Relaxed structures from a DFT study of Er on Ga's site in GaSb (F-43m)

They can include metastable forms and reference structures, such as a clean host or a free molecule. Learned potentials proposed many of the starting structures, and made any amorphous part.

A periodic cell (ErGa26Sb27), relaxed in r2SCAN+rVV10:
54
Lattice="9.157 0 -9.157 0 9.157 -9.157 9.157 9.157 0" pbc="T T T"
Ga 12.07 12.077 -18.28
Ga 15.19 15.204 -18.093
Sb 10.371 10.433 -17.1
Sb 13.625 13.621 -16.775
Sb 16.825 16.837 -16.681
Ga 12.06 9.256 -15.411
Ga 9.192 12.08 -15.4
Ga 12.215 15.254 -15.255
Ga 9.16 6.099 -15.198
Ga 6.098 9.167 -15.197
Ga 15.27 12.223 -15.241
Sb 13.644 10.692 -13.827
Sb 10.695 13.623 -13.844
Sb 10.706 7.681 -13.738
Sb 7.655 10.717 -13.718
Sb 16.792 13.73 -13.7
Sb 13.742 16.773 -13.724
Ga 9.386 15.211 -12.274
Ga 9.185 3.1 -12.17
Ga 6.129 6.119 -12.182
Ga 12.244 6.168 -12.197
Ga 3.116 9.171 -12.211
Ga 9.173 9.173 -12.195
Ga 15.264 9.453 -12.21
Ga 12.231 12.225 -12.2
Sb 10.736 4.628 -10.66
Sb 7.652 7.653 -10.661
Sb 4.6 10.721 -10.658
Sb 10.705 10.703 -10.667
Sb 13.767 13.733 -10.675
Sb 13.785 7.686 -10.642
Sb 7.672 13.768 -10.644
Sb 10.79 16.846 -10.636
Sb 16.958 10.762 -10.506
Ga 6.137 3.101 -9.125
Ga 3.112 6.102 -9.147
Ga 9.178 6.12 -9.137
Ga 6.12 9.174 -9.141
Ga 12.24 9.209 -9.103
Ga 9.21 12.226 -9.104
Sb 7.654 4.628 -7.579
Sb 4.578 7.683 -7.605
Sb 10.704 7.655 -7.61
Sb 7.649 10.702 -7.609
Sb 13.776 10.725 -7.588
Sb 10.713 13.782 -7.597
Ga 3.078 3.087 -6.075
Ga 6.12 6.169 -6.069
Ga 9.214 9.21 -6.073
Sb 4.605 4.629 -4.554
Sb 7.676 7.685 -4.527
Sb 10.724 10.726 -4.532
Ga 6.125 3.091 -3.036
Er 7.875 7.817 -1.278

A periodic cell (ErGa26Sb27, charge +2), relaxed in r2SCAN+rVV10:
54
Lattice="9.157 0 -9.157 0 9.157 -9.157 9.157 9.157 0" pbc="T T T"
Sb 10.508 10.367 -16.965
Sb 13.628 13.617 -16.795
Sb 16.258 16.721 -16.259
Ga 9.169 12.059 -15.382
Ga 12.195 9.208 -15.283
Ga 15.245 12.232 -15.245
Ga 9.059 6.171 -15.087
Sb 10.675 13.617 -13.843
Sb 10.692 7.686 -13.686
Sb 13.732 10.685 -13.738
Sb 13.73 16.684 -13.737
Sb 7.666 10.802 -13.596
Sb 16.791 13.617 -13.628
Ga 12.176 6.112 -12.176
Ga 15.271 9.209 -12.194
Ga 12.225 12.232 -12.226
Ga 6.161 6.076 -12.149
Ga 9.162 9.172 -12.147
Sb 11.216 16.717 -11.21
Sb 10.677 4.525 -10.676
Sb 7.664 7.62 -10.651
Sb 13.684 7.683 -10.689
Sb 10.67 10.765 -10.672
Sb 13.842 13.615 -10.679
Sb 4.727 10.807 -10.636
Sb 7.726 14.002 -10.588
Sb 16.948 10.381 -10.52
Ga 9.161 6.041 -9.153
Ga 3.227 6.167 -9.246
Ga 12.151 9.178 -9.16
Ga 15.38 12.069 -9.162
Ga 9.16 12.297 -9.152
Er 9.148 17.105 -9.167
Ga 15.094 6.163 -9.065
Ga 6.174 9.172 -9.146
Ga 2.931 12.062 -9.146
Sb 10.651 7.629 -7.66
Sb 13.586 10.816 -7.666
Sb 10.583 14.015 -7.727
Sb 7.641 4.524 -7.635
Sb 4.635 7.682 -7.62
Sb 7.648 10.763 -7.635
Ga 2.98 3.315 -6.172
Ga 12.15 6.073 -6.166
Ga 9.157 9.176 -6.153
Ga 6.144 6.11 -6.133
Ga 5.876 0.41 -5.884
Sb 10.656 10.811 -4.718
Sb 4.581 4.675 -4.575
Sb 7.626 7.682 -4.621
Ga 3.28 0.411 -3.266
Ga 9.256 6.162 -3.218
Ga 6.176 3.298 -2.983
Ga 9.149 12.068 -2.935

A periodic cell (ErGa26Sb27, charge -2), relaxed in r2SCAN+rVV10:
54
Lattice="9.157 0 -9.157 0 9.157 -9.157 9.157 9.157 0" pbc="T T T"
Ga 15.158 15.103 -18.083
Sb 10.37 10.405 -17.13
Sb 13.56 13.588 -16.746
Sb 16.788 16.779 -16.743
Ga 12.07 9.219 -15.422
Ga 9.242 12.086 -15.36
Ga 6.129 9.165 -15.225
Ga 15.238 12.194 -15.237
Ga 18.293 15.237 -15.219
Sb 13.628 10.666 -13.803
Sb 10.675 13.72 -13.807
Sb 13.761 16.761 -13.762
Sb 10.689 7.659 -13.737
Sb 7.643 10.752 -13.706
Sb 16.791 13.688 -13.699
Ga 15.313 9.401 -12.274
Ga 9.182 3.045 -12.152
Ga 6.122 6.099 -12.202
Ga 12.267 6.179 -12.187
Ga 3.103 9.134 -12.235
Ga 9.16 9.181 -12.202
Ga 6.104 12.242 -12.165
Ga 12.205 12.248 -12.239
Ga 9.57 15.332 -12.086
Sb 10.733 4.622 -10.673
Sb 7.643 7.639 -10.671
Sb 4.596 10.683 -10.698
Sb 10.692 10.727 -10.674
Sb 13.727 13.751 -10.689
Sb 13.837 7.672 -10.628
Sb 7.568 13.732 -10.574
Sb 16.934 10.706 -10.477
Sb 10.883 17.34 -10.256
Ga 3.046 6.172 -9.2
Ga 2.916 12.035 -9.166
Ga 6.137 3.129 -9.146
Ga 9.176 6.111 -9.138
Ga 6.09 9.146 -9.143
Ga 12.26 9.216 -9.14
Ga 9.155 12.224 -9.107
Sb 7.673 4.617 -7.566
Sb 4.588 7.628 -7.595
Sb 10.711 7.672 -7.638
Sb 7.624 10.681 -7.615
Sb 13.783 10.737 -7.601
Sb 10.702 13.777 -7.634
Ga 3.084 3.122 -6.099
Ga 12.189 6.101 -6.103
Ga 6.154 6.175 -6.063
Ga 9.212 9.222 -6.091
Sb 4.621 4.635 -4.554
Sb 7.7 7.71 -4.569
Sb 10.751 10.734 -4.566
Er 7.944 7.673 -1.405

A periodic cell (ErGa26Sb27, charge -2, atomic moments summing to 1.1 μB), relaxed in r2SCAN+rVV10:
54
Lattice="9.157 0 -9.157 0 9.157 -9.157 9.157 9.157 0" pbc="T T T"
Ga 15.135 15.158 -18.101
Sb 10.361 10.419 -17.132
Sb 16.788 16.811 -16.752
Sb 13.604 13.585 -16.735
Ga 12.085 9.266 -15.404
Ga 9.204 12.102 -15.395
Ga 9.129 6.108 -15.227
Ga 6.099 9.157 -15.232
Ga 15.262 12.18 -15.22
Ga 12.201 15.235 -15.235
Sb 13.685 10.656 -13.756
Sb 10.683 13.663 -13.79
Sb 10.697 7.668 -13.747
Sb 7.64 10.731 -13.727
Sb 16.796 13.711 -13.704
Sb 13.745 16.769 -13.733
Ga 9.18 3.056 -12.163
Ga 6.125 6.105 -12.193
Ga 12.239 6.168 -12.192
Ga 3.115 9.171 -12.209
Ga 9.166 9.178 -12.211
Ga 15.338 9.426 -12.15
Ga 12.235 12.225 -12.203
Ga 9.439 15.297 -12.196
Sb 10.728 4.614 -10.683
Sb 7.655 7.644 -10.668
Sb 4.621 10.717 -10.681
Sb 10.695 10.706 -10.666
Sb 13.753 13.747 -10.67
Sb 13.743 7.66 -10.607
Sb 7.614 13.75 -10.585
Sb 10.776 17.095 -10.471
Sb 17.095 10.746 -10.376
Ga 6.152 3.083 -9.161
Ga 3.07 6.158 -9.19
Ga 9.176 6.097 -9.143
Ga 6.118 9.165 -9.141
Ga 12.23 9.191 -9.113
Ga 2.921 12.065 -9.148
Ga 9.187 12.228 -9.108
Sb 7.638 4.623 -7.586
Sb 10.716 7.634 -7.623
Sb 4.588 7.667 -7.603
Sb 7.658 10.689 -7.608
Sb 13.761 10.736 -7.608
Sb 10.706 13.793 -7.618
Ga 3.084 3.116 -6.09
Ga 6.148 6.19 -6.068
Ga 9.242 9.198 -6.103
Sb 4.615 4.647 -4.557
Sb 7.718 7.725 -4.595
Sb 10.741 10.733 -4.559
Ga 6.13 3.111 -3.028
Er 7.798 7.739 -1.438

A periodic cell (ErGa26Sb27, charge -4), relaxed in r2SCAN+rVV10:
54
Lattice="9.157 0 -9.157 0 9.157 -9.157 9.157 9.157 0" pbc="T T T"
Sb 10.621 10.824 -16.869
Sb 16.78 16.758 -16.777
Sb 13.809 13.662 -16.65
Ga 12.19 9.381 -15.324
Ga 6.124 9.087 -15.212
Ga 9.204 12.285 -15.226
Ga 12.251 15.24 -15.243
Ga 18.202 15.176 -15.244
Ga 15.326 12.164 -15.066
Sb 10.644 7.692 -13.881
Sb 7.623 10.731 -13.733
Sb 10.793 13.699 -13.672
Sb 13.81 16.708 -13.67
Sb 13.902 10.419 -13.635
Sb 17.054 13.536 -13.522
Ga 12.14 6.158 -12.299
Ga 12.357 12.07 -12.265
Ga 9.152 9.135 -12.239
Ga 15.35 15.086 -12.232
Ga 9.281 15.309 -12.25
Ga 12.253 18.275 -12.24
Sb 16.086 11.276 -11.42
Sb 10.612 4.572 -10.823
Sb 7.575 7.645 -10.709
Sb 13.672 7.596 -10.698
Sb 10.659 10.709 -10.716
Sb 4.525 10.782 -10.692
Sb 7.611 13.871 -10.699
Sb 10.521 17.048 -10.676
Sb 13.687 13.736 -10.639
Er 17.624 9.774 -9.439
Ga 12.076 15.383 -9.336
Ga 9.129 6.079 -9.226
Ga 12.163 9.14 -9.191
Ga 6.056 9.214 -9.181
Ga 9.127 12.268 -9.2
Ga 12.195 3.251 -9.119
Ga 15.145 6.108 -9.061
Ga 15.226 12.173 -9.114
Sb 10.684 7.567 -7.666
Sb 4.475 7.694 -7.702
Sb 7.622 10.729 -7.655
Sb 10.677 13.816 -7.697
Sb 7.601 4.603 -7.623
Sb 13.709 10.621 -7.6
Ga 6.06 6.202 -6.162
Ga 9.184 9.159 -6.18
Ga 12.205 12.256 -6.177
Sb 10.759 10.657 -4.667
Sb 4.568 4.631 -4.63
Sb 7.686 7.63 -4.639
Ga 6.102 3.124 -3.046
Ga 0.62 2.063 -2.271
Ga 6.977 8.429 -2.192

A periodic cell (ErGa26Sb27, charge -3, atomic moments summing to 0.5 μB), relaxed in r2SCAN+rVV10:
54
Lattice="9.157 0 -9.157 0 9.157 -9.157 9.157 9.157 0" pbc="T T T"
Ga 15.116 15.111 -18.083
Sb 10.35 10.42 -17.113
Sb 16.776 16.78 -16.769
Sb 13.571 13.553 -16.726
Ga 12.084 9.257 -15.403
Ga 9.225 12.113 -15.355
Ga 12.197 15.233 -15.255
Ga 9.129 6.098 -15.227
Ga 6.122 9.167 -15.245
Ga 15.252 12.162 -15.219
Sb 10.689 13.708 -13.785
Sb 13.766 16.759 -13.769
Sb 10.692 7.666 -13.737
Sb 13.694 10.632 -13.744
Sb 7.63 10.756 -13.708
Sb 16.805 13.684 -13.704
Ga 6.125 6.088 -12.208
Ga 12.255 6.176 -12.181
Ga 9.158 9.186 -12.205
Ga 15.385 9.373 -12.199
Ga 12.234 12.231 -12.232
Ga 12.256 18.287 -12.241
Ga 9.565 15.339 -12.085
Sb 10.727 4.611 -10.685
Sb 7.646 7.634 -10.672
Sb 4.595 10.68 -10.702
Sb 10.692 10.727 -10.668
Sb 13.725 13.766 -10.676
Sb 13.792 7.657 -10.599
Sb 7.546 13.759 -10.577
Sb 17.058 10.734 -10.382
Sb 10.832 17.366 -10.282
Ga 6.138 3.103 -9.173
Ga 3.02 6.21 -9.226
Ga 2.907 12.033 -9.165
Ga 9.171 6.088 -9.14
Ga 6.092 9.147 -9.142
Ga 12.243 9.191 -9.134
Ga 9.145 12.243 -9.124
Sb 7.643 4.613 -7.576
Sb 4.578 7.645 -7.595
Sb 10.721 7.642 -7.641
Sb 7.643 10.677 -7.621
Sb 13.764 10.742 -7.614
Sb 10.695 13.798 -7.647
Ga 3.077 3.132 -6.11
Ga 6.154 6.192 -6.071
Ga 9.229 9.192 -6.117
Sb 4.615 4.649 -4.561
Sb 7.747 7.699 -4.606
Sb 10.752 10.728 -4.586
Ga 0.03 3.025 -3.003
Ga 6.094 3.099 -3.005
Er 7.887 7.705 -1.451

A periodic cell (ErGa26Sb27, charge -1, atomic moments summing to 0.6 μB), relaxed in r2SCAN+rVV10:
54
Lattice="9.157 0 -9.157 0 9.157 -9.157 9.157 9.157 0" pbc="T T T"
Ga 12.069 12.086 -18.281
Ga 15.151 15.235 -18.097
Sb 10.364 10.44 -17.105
Sb 13.642 13.608 -16.767
Sb 16.839 16.859 -16.732
Ga 12.081 9.296 -15.39
Ga 9.185 12.088 -15.401
Ga 9.144 6.129 -15.212
Ga 6.104 9.149 -15.221
Ga 15.281 12.209 -15.223
Ga 12.225 15.236 -15.248
Sb 13.708 10.666 -13.766
Sb 10.71 13.602 -13.833
Sb 10.707 7.69 -13.743
Sb 7.643 10.719 -13.723
Sb 16.805 13.736 -13.7
Sb 13.74 16.781 -13.724
Ga 9.392 15.224 -12.31
Ga 9.177 3.09 -12.154
Ga 6.126 6.117 -12.185
Ga 12.235 6.183 -12.187
Ga 3.094 9.151 -12.194
Ga 9.171 9.178 -12.198
Ga 12.251 12.206 -12.191
Ga 6.137 12.266 -12.178
Ga 15.338 9.449 -12.122
Sb 10.733 4.631 -10.671
Sb 7.653 7.653 -10.66
Sb 4.595 10.724 -10.664
Sb 10.703 10.701 -10.655
Sb 13.766 13.738 -10.663
Sb 13.724 7.697 -10.61
Sb 7.683 13.798 -10.638
Sb 10.733 16.858 -10.622
Sb 17.095 10.781 -10.372
Ga 3.099 6.129 -9.162
Ga 6.151 3.086 -9.136
Ga 9.178 6.114 -9.133
Ga 6.117 9.178 -9.139
Ga 12.228 9.204 -9.078
Ga 9.209 12.239 -9.105
Sb 7.636 4.63 -7.58
Sb 10.709 7.644 -7.6
Sb 4.573 7.691 -7.601
Sb 7.662 10.7 -7.607
Sb 13.772 10.737 -7.584
Sb 10.714 13.798 -7.594
Ga 3.084 3.106 -6.063
Ga 6.128 6.186 -6.07
Ga 9.234 9.203 -6.077
Sb 7.717 7.685 -4.571
Sb 4.613 4.653 -4.54
Sb 10.726 10.735 -4.529
Er 7.788 7.81 -1.364

A periodic cell (ErGa63Sb64), relaxed in r2SCAN+rVV10:
128
Lattice="-12.2093 0 12.2093 0 12.2093 12.2093 -12.2093 12.2093 0" pbc="T T T"
Ga -6.096 6.095 -0.001
Ga -6.098 3.063 3.063
Ga -9.15 6.115 3.06
Ga -12.225 9.136 3.088
Ga -15.291 12.201 3.099
Sb -4.57 4.595 4.586
Sb -7.628 7.653 4.582
Sb -10.678 10.707 4.552
Sb -13.729 13.751 4.566
Ga -0.031 6.038 6.039
Ga -6.163 12.19 6.047
Ga -9.148 3.063 6.113
Ga -6.11 6.113 6.099
Ga -9.179 9.169 6.096
Ga -3.056 9.171 6.121
Ga -12.222 12.2 6.086
Ga -9.174 15.248 6.075
Ga -15.264 15.255 6.103
Sb -7.623 4.596 7.639
Sb -10.691 7.633 7.629
Sb -4.58 7.641 7.629
Sb -13.737 10.685 7.63
Sb -7.638 10.685 7.63
Sb -16.795 13.729 7.625
Sb -10.694 13.729 7.62
Sb -13.742 16.786 7.636
Ga -3.06 6.116 9.148
Ga -21.322 12.202 9.131
Ga -6.107 3.047 9.155
Ga -12.208 3.085 9.16
Ga -15.261 6.104 9.158
Ga -9.158 6.118 9.161
Ga -12.216 9.155 9.156
Ga -6.09 9.171 9.152
Ga -15.266 12.205 9.153
Ga -9.164 12.213 9.154
Ga -12.208 15.253 9.154
Ga -6.123 15.277 9.162
Ga -9.139 18.291 9.165
Sb -10.66 4.579 10.696
Sb -13.735 7.63 10.685
Sb -7.625 7.653 10.68
Sb -16.789 10.685 10.682
Sb -10.685 10.685 10.681
Sb -4.556 10.707 10.701
Sb -13.737 13.734 10.682
Sb -7.633 13.734 10.686
Sb -19.853 13.751 10.69
Sb -16.781 16.786 10.678
Sb -10.686 16.785 10.685
Sb -13.724 19.854 10.696
Er -1.303 10.866 10.909
Ga -15.262 3.084 12.213
Ga -6.173 6.036 12.177
Ga -12.215 6.09 12.204
Ga -21.332 9.136 12.198
Ga -15.263 9.156 12.203
Ga -9.163 9.159 12.213
Ga -18.332 12.2 12.198
Ga -12.21 12.207 12.209
Ga -6.096 12.239 12.242
Ga -15.264 15.253 12.211
Ga -9.151 15.265 12.22
Ga -12.182 18.318 12.237
Ga -21.484 15.144 12.273
Ga -15.348 21.295 12.409
Sb -23.158 13.499 13.472
Sb -16.789 7.635 13.73
Sb -10.69 7.629 13.729
Sb -19.866 10.707 13.742
Sb -13.737 10.685 13.734
Sb -7.632 10.689 13.735
Sb -16.798 13.729 13.726
Sb -10.682 13.736 13.736
Sb -19.9 16.73 13.706
Sb -13.733 16.784 13.733
Sb -7.626 16.794 13.744
Sb -10.674 19.86 13.748
Sb -13.723 4.578 13.759
Sb -4.559 13.753 13.754
Sb -16.89 19.734 13.775
Sb -13.713 22.931 13.818
Ga -21.491 12.302 15.136
Ga -24.356 15.146 15.146
Ga -9.176 6.07 15.243
Ga -18.323 9.17 15.242
Ga -18.343 15.248 15.246
Ga -15.258 6.118 15.262
Ga -12.206 9.16 15.257
Ga -6.132 9.151 15.274
Ga -15.264 12.213 15.255
Ga -9.15 12.22 15.269
Ga -12.199 15.265 15.268
Ga -15.255 18.292 15.28
Sb -19.895 13.715 16.733
Sb -22.923 16.732 16.729
Sb -13.738 7.653 16.794
Sb -16.787 10.685 16.782
Sb -10.684 10.689 16.787
Sb -13.733 13.734 16.786
Sb -7.625 13.745 16.795
Sb -16.808 16.774 16.774
Sb -10.675 16.794 16.793
Sb -19.858 19.813 16.772
Sb -13.743 19.822 16.809
Sb -16.807 22.874 16.801
Ga -9.146 9.151 18.288
Ga -12.177 12.24 18.324
Ga -6.109 12.2 18.311
Ga -15.257 15.276 18.296
Ga -18.317 18.309 18.312
Ga -12.212 18.303 18.323
Ga -15.265 21.358 18.323
Sb -22.854 19.736 19.742
Sb -16.873 13.77 19.756
Sb -19.854 16.774 19.82
Sb -13.741 16.787 19.841
Sb -16.789 19.832 19.84
Sb -19.829 22.874 19.823
Sb -13.716 10.706 19.865
Sb -10.666 13.754 19.863
Ga -15.3 12.442 21.328
Ga -24.217 21.295 21.287
Ga -18.307 21.358 21.365
Sb -16.788 16.788 22.888
Sb -19.822 19.822 22.887
Sb -22.811 22.933 22.922
Sb -13.631 13.795 23.001

A periodic cell (ErGa63Sb64, charge -1, atomic moments summing to 0.5 μB), relaxed in r2SCAN+rVV10:
128
Lattice="-12.2093 0 12.2093 0 12.2093 12.2093 -12.2093 12.2093 0" pbc="T T T"
Ga -6.1 3.064 3.061
Ga -9.161 6.126 3.051
Sb -10.681 10.709 4.546
Sb -4.577 4.601 4.588
Sb -7.631 7.656 4.58
Sb -13.741 13.744 4.553
Ga -0.016 6.027 6.036
Ga -3.055 3.044 6.096
Ga -9.15 3.063 6.112
Ga -6.104 6.128 6.106
Ga -9.182 9.177 6.092
Ga -12.224 12.203 6.078
Ga -6.128 12.192 6.081
Ga -9.161 15.236 6.078
Sb -7.622 4.601 7.633
Sb -10.688 7.635 7.628
Sb -4.569 7.654 7.64
Sb -13.739 10.685 7.627
Sb -7.638 10.68 7.635
Sb -16.796 13.73 7.623
Sb -10.692 13.725 7.62
Sb -13.741 16.784 7.634
Ga -6.113 3.045 9.154
Ga -12.214 3.073 9.178
Ga -15.26 6.101 9.16
Ga -9.156 6.117 9.162
Ga -3.044 6.125 9.164
Ga -12.216 9.155 9.154
Ga -6.1 9.167 9.17
Ga -15.267 12.205 9.152
Ga -9.162 12.211 9.159
Ga -12.207 15.253 9.153
Ga -6.108 15.262 9.166
Ga -9.13 18.279 9.164
Sb -10.657 4.586 10.684
Sb -13.733 7.63 10.686
Sb -7.628 7.637 10.685
Sb -16.791 10.685 10.681
Sb -10.686 10.682 10.684
Sb -4.623 10.703 10.73
Sb -19.861 13.743 10.68
Sb -13.736 13.734 10.682
Sb -7.635 13.736 10.692
Sb -16.783 16.784 10.677
Sb -10.688 16.784 10.687
Sb -13.717 19.872 10.7
Er -1.405 10.84 10.806
Ga -15.242 3.07 12.202
Ga -6.173 6.028 12.192
Ga -12.215 6.082 12.204
Ga -15.264 9.155 12.204
Ga -9.161 9.153 12.214
Ga -18.335 12.204 12.197
Ga -12.208 12.209 12.211
Ga -15.263 15.254 12.212
Ga -9.156 15.267 12.22
Ga -12.187 18.325 12.231
Ga -6.114 12.239 12.261
Ga -21.491 15.145 12.259
Ga -15.384 21.316 12.405
Sb -23.178 13.505 13.45
Sb -16.791 7.635 13.732
Sb -10.688 7.621 13.731
Sb -19.87 10.709 13.738
Sb -13.734 10.682 13.734
Sb -7.638 10.685 13.742
Sb -16.794 13.727 13.728
Sb -10.681 13.735 13.739
Sb -19.9 16.713 13.709
Sb -13.731 16.785 13.732
Sb -7.63 16.8 13.743
Sb -10.682 19.876 13.738
Sb -13.736 4.585 13.76
Sb -4.559 13.757 13.753
Sb -16.883 19.729 13.781
Sb -13.696 22.952 13.755
Ga -21.494 12.315 15.131
Ga -24.369 15.146 15.136
Ga -18.326 9.176 15.24
Ga -21.385 18.265 15.243
Ga -15.256 6.117 15.264
Ga -6.133 9.143 15.275
Ga -12.203 9.153 15.259
Ga -15.257 12.212 15.258
Ga -9.15 12.209 15.27
Ga -18.34 15.236 15.256
Ga -12.199 15.266 15.265
Ga -15.256 18.282 15.286
Ga -12.245 21.371 15.275
Ga -15.284 24.384 15.28
Sb -19.877 13.695 16.749
Sb -22.919 16.713 16.728
Sb -13.733 7.639 16.793
Sb -16.782 10.68 16.782
Sb -10.677 10.685 16.782
Sb -13.726 13.735 16.787
Sb -7.627 13.745 16.793
Sb -16.802 16.759 16.784
Sb -10.677 16.799 16.79
Sb -19.856 19.801 16.77
Sb -13.742 19.83 16.8
Sb -16.808 22.873 16.798
Ga -9.141 9.143 18.285
Ga -15.245 9.17 18.323
Ga -12.158 12.237 18.31
Ga -6.111 12.198 18.309
Ga -15.253 15.263 18.312
Ga -18.316 18.296 18.312
Ga -12.215 18.307 18.322
Ga -15.27 21.355 18.321
Sb -22.842 19.725 19.744
Sb -13.683 10.7 19.808
Sb -16.819 13.747 19.81
Sb -19.843 16.758 19.825
Sb -13.735 16.783 19.845
Sb -16.791 19.825 19.84
Sb -19.831 22.874 19.822
Sb -10.666 13.756 19.863
Ga -24.218 21.307 21.247
Ga -21.347 24.383 21.35
Ga -15.229 12.448 21.409
Ga -18.308 21.355 21.36
Sb -16.785 16.784 22.893
Sb -19.829 19.83 22.888
Sb -22.876 22.948 22.933
Sb -13.48 13.81 23.146
Ga -18.307 18.308 24.414
Ga -21.353 21.371 24.386

A periodic cell (ErGa63Sb64), relaxed in r2SCAN+rVV10:
128
Lattice="-12.2093 0 12.2093 0 12.2093 12.2093 -12.2093 12.2093 0" pbc="T T T"
Ga -6.107 9.152 3.047
Ga -12.2 9.158 3.08
Ga -15.256 12.213 3.074
Sb -4.573 4.568 4.574
Sb -7.631 7.626 4.578
Sb -10.654 10.702 4.568
Sb -13.704 13.755 4.559
Ga -0.014 6.047 6.045
Ga -6.166 12.195 6.045
Ga -6.108 0.005 6.104
Ga -6.118 6.08 6.093
Ga -3.059 9.141 6.107
Ga -15.26 9.169 6.106
Ga -9.163 9.153 6.104
Ga -12.209 12.207 6.089
Ga -15.254 15.245 6.096
Sb -7.636 4.568 7.635
Sb -10.686 7.625 7.633
Sb -4.589 7.616 7.621
Sb -13.731 10.689 7.63
Sb -7.633 10.679 7.635
Sb -16.789 13.735 7.63
Sb -10.684 13.733 7.624
Sb -13.737 16.783 7.631
Ga -12.223 3.084 9.137
Ga -3.06 6.107 9.149
Ga -15.266 6.122 9.154
Ga -9.177 6.082 9.165
Ga -6.102 9.142 9.152
Ga -18.314 9.17 9.16
Ga -12.214 9.156 9.153
Ga -21.347 12.215 9.165
Ga -15.266 12.21 9.155
Ga -9.162 12.211 9.155
Ga -18.323 15.249 9.165
Ga -12.208 15.258 9.154
Ga -6.126 15.286 9.171
Ga -9.139 18.302 9.171
Sb -10.671 4.545 10.709
Sb -13.732 7.63 10.687
Sb -7.641 7.625 10.68
Sb -16.789 10.689 10.688
Sb -10.685 10.681 10.681
Sb -4.571 10.687 10.69
Sb -13.737 13.735 10.681
Sb -7.635 13.733 10.683
Sb -19.858 13.758 10.713
Sb -16.787 16.785 10.682
Sb -10.687 16.787 10.682
Sb -13.73 19.849 10.687
Er -1.345 10.887 10.872
Ga -15.28 3.082 12.195
Ga -6.167 6.047 12.197
Ga -12.216 6.083 12.203
Ga -9.168 9.149 12.211
Ga -21.342 9.162 12.219
Ga -15.267 9.156 12.206
Ga -18.332 12.207 12.21
Ga -12.213 12.208 12.207
Ga -6.102 12.229 12.226
Ga -15.267 15.258 12.211
Ga -9.16 15.266 12.214
Ga -12.194 18.323 12.225
Ga -6.117 18.322 12.207
Ga -21.474 15.15 12.319
Ga -15.322 21.293 12.416
Sb -23.13 13.481 13.497
Sb -13.708 4.544 13.746
Sb -16.787 7.625 13.733
Sb -10.687 7.615 13.732
Sb -13.738 10.68 13.734
Sb -7.636 10.68 13.729
Sb -16.795 13.733 13.734
Sb -10.687 13.733 13.733
Sb -4.561 13.741 13.738
Sb -19.888 16.739 13.73
Sb -13.737 16.787 13.73
Sb -7.63 16.788 13.736
Sb -10.676 19.855 13.742
Sb -19.851 10.703 13.765
Sb -16.884 19.748 13.786
Sb -13.668 22.951 13.79
Ga -15.255 6.08 15.24
Ga -21.469 12.302 15.161
Ga -24.308 15.15 15.155
Ga -12.21 9.149 15.252
Ga -6.117 9.179 15.283
Ga -15.266 12.211 15.258
Ga -9.161 12.212 15.262
Ga -18.326 15.258 15.261
Ga -12.207 15.266 15.261
Ga -6.105 15.256 15.257
Ga -21.363 18.303 15.265
Ga -15.248 18.302 15.279
Ga -9.161 18.313 15.258
Sb -19.887 13.725 16.74
Sb -22.897 16.74 16.742
Sb -13.74 7.623 16.777
Sb -16.785 10.679 16.787
Sb -10.691 10.679 16.784
Sb -13.737 13.733 16.785
Sb -7.633 13.736 16.785
Sb -16.797 16.786 16.782
Sb -10.683 16.788 16.788
Sb -19.842 19.837 16.785
Sb -13.735 19.846 16.792
Sb -16.787 22.903 16.795
Ga -9.137 9.178 18.303
Ga -12.195 12.227 18.318
Ga -21.368 15.257 18.302
Ga -15.251 15.284 18.295
Ga -9.163 15.255 18.314
Ga -18.31 18.322 18.318
Ga -12.212 18.321 18.304
Sb -16.888 13.789 19.743
Sb -22.844 19.749 19.746
Sb -13.73 10.685 19.849
Sb -19.846 16.786 19.83
Sb -13.742 16.81 19.828
Sb -16.79 19.853 19.839
Sb -19.836 22.903 19.842
Sb -10.682 13.74 19.856
Ga -15.34 12.407 21.286
Ga -24.21 21.298 21.308
Sb -13.696 13.799 22.93
Sb -16.8 16.81 22.888
Sb -19.838 19.848 22.893
Sb -22.842 22.961 22.966
